Computed properties of La6In3PSe2 (C2/m)

This crystal was built from La6As3PSe2 (C2/m) by replacing As by In.

We optimised the atoms and lattice with plane-wave r2SCAN, keeping the symmetry. For comparison we relaxed it with the hybrid HSE06, PBEsol and the machine-learned potential MACE-MPA-0.

Computing times, on virtual CPUs of a shared AMD EPYC server
Method | k-points | One run
r2SCAN | 8×4×8 | 2.3 min on 2 CPUs
PBEsol | 8×4×8 | 94 s on 2 CPUs
HSE06 | 8×4×8 | 2.4 min on 16 CPUs
MACE-MPA-0 | n/a | under 1 s on 1 CPU
One run is the wall time to compute the 12-atom cell from scratch, at fixed geometry with those k-points, plus any analysis of its bands, orbitals and charges, which differs between methods.

The formation energy's elemental references include orthorhombic P. HSE06 tends to make a metal's bands too wide and its moments too large, so a GGA is often nearer to measurement. The density of states is a broadened average over interpolated bands, and can be 20% or more from the value at the Fermi level itself.

data_La6In3PSe2
_symmetry_space_group_name_H-M 'C2/m'
_symmetry_Int_Tables_number 12
_cell_length_a 20.486
_cell_length_b 4.356
_cell_length_c 9.147
_cell_angle_alpha 90
_cell_angle_beta 111.65
_cell_angle_gamma 90
loop_
_atom_site_label
_atom_site_fract_x
_atom_site_fract_y
_atom_site_fract_z
P1 0 0 0.5
In1 0 0 0
In2 0.3035 0 0.5844
Se1 0.3356 0 0.1253
La1 0.1736 0 0.1196
La2 0.1495 0 0.6362
La3 0.5043 0 0.2746

At 0 K, PBEsol finds no imaginary vibration at the zone centre.

Property | r2SCAN | HSE06 | PBEsol | MACE-MPA-0
Formation energy (eV/atom) | −1.312 | −1.293 | −1.106 | −1.115
Volume per atom (Å³) | 31.61 | 31.37 | 30.15 | 31.42
Bulk modulus (GPa) | 55 | n/a | 57 | 50
Density of states within 0.4 eV of E_F (states/eV per atom) | 0.62 | 0.45 | 0.74 | n/a
Shear modulus (GPa) | 26 | n/a | 25 | 21
Debye temperature from elasticity (K) | 218 | n/a | 213 | 196
Highest phonon at Γ (cm⁻¹) | n/a | n/a | 308 | 271

It has no band gap in r2SCAN, and the states at the Fermi level are mainly La d and In p. It has none in HSE06 either.